Relaxed structures: Sb4SeTe5

In Sb4SeTe5, a fraction x of the Se atoms was replaced by S. Every composition used one cell of 20 atoms with 2 of these sites, and the atoms and the lattice relaxed.

Sb4SeTe5 (P-1), relaxed in PBE+D3(BJ) (GPAW):
{"group": "P-1", "cell": {"a": 4.22, "b": 7.285, "c": 10.239, "alpha": 83.14, "beta": 78.22, "gamma": 89.92}, "sites": [["Sb", "2i", 0.0911, 0.6887, 0.8161], ["Sb", "2i", 0.4048, 0.7945, 0.1915], ["Se", "1e", 0.5, 0.5, 0], ["Te", "1a", 0, 0, 0], ["Te", "2i", 0.1826, 0.3942, 0.6317], ["Te", "2i", 0.3246, 0.1093, 0.3549]]}

Sb4SeTe5 (P-1), relaxed in revPBE+D3(BJ) (VASP):
{"group": "P-1", "cell": {"a": 4.194, "b": 7.234, "c": 10.143, "alpha": 83.13, "beta": 78.17, "gamma": 89.91}, "sites": [["Sb", "2i", 0.0918, 0.6885, 0.815], ["Sb", "2i", 0.4043, 0.7938, 0.1921], ["Se", "1e", 0.5, 0.5, 0], ["Te", "1a", 0, 0, 0], ["Te", "2i", 0.1845, 0.3942, 0.6283], ["Te", "2i", 0.3226, 0.1084, 0.3584]]}

Sb8SeSTe10 (P-1), relaxed in revPBE+D3(BJ) (VASP):
{"group": "P-1", "cell": {"a": 8.326, "b": 8.336, "c": 10.124, "alpha": 78.08, "beta": 89.95, "gamma": 60.26}, "sites": [["S", "1c", 0, 0.5, 0], ["Sb", "2i", 0.192, 0.5981, 0.1883], ["Sb", "2i", 0.199, 0.1159, 0.1817], ["Sb", "2i", 0.2938, 0.3908, 0.8194], ["Sb", "2i", 0.305, 0.901, 0.8067], ["Se", "1d", 0.5, 0, 0], ["Te", "1a", 0, 0, 0], ["Te", "1e", 0.5, 0.5, 0], ["Te", "2i", 0.1042, 0.2904, 0.6283], ["Te", "2i", 0.1068, 0.7835, 0.6413], ["Te", "2i", 0.3925, 0.7176, 0.3511], ["Te", "2i", 0.3945, 0.2114, 0.3725]]}

Sb4STe5 (P-1), relaxed in PBE+D3(BJ) (GPAW):
{"group": "P-1", "cell": {"a": 4.195, "b": 7.229, "c": 10.207, "alpha": 83.17, "beta": 78.27, "gamma": 89.96}, "sites": [["S", "1e", 0.5, 0.5, 0], ["Sb", "2i", 0.0869, 0.6809, 0.8243], ["Sb", "2i", 0.406, 0.7922, 0.1895], ["Te", "1a", 0, 0, 0], ["Te", "2i", 0.1827, 0.3941, 0.6311], ["Te", "2i", 0.3281, 0.1135, 0.3476]]}

Sb4STe5 (P-1), relaxed in revPBE+D3(BJ) (VASP):
{"group": "P-1", "cell": {"a": 4.172, "b": 7.175, "c": 10.104, "alpha": 83.09, "beta": 78.2, "gamma": 89.94}, "sites": [["S", "1e", 0.5, 0.5, 0], ["Sb", "2i", 0.0875, 0.6807, 0.8231], ["Sb", "2i", 0.4058, 0.7908, 0.1898], ["Te", "1a", 0, 0, 0], ["Te", "2i", 0.1846, 0.3942, 0.6275], ["Te", "2i", 0.3263, 0.112, 0.3512]]}
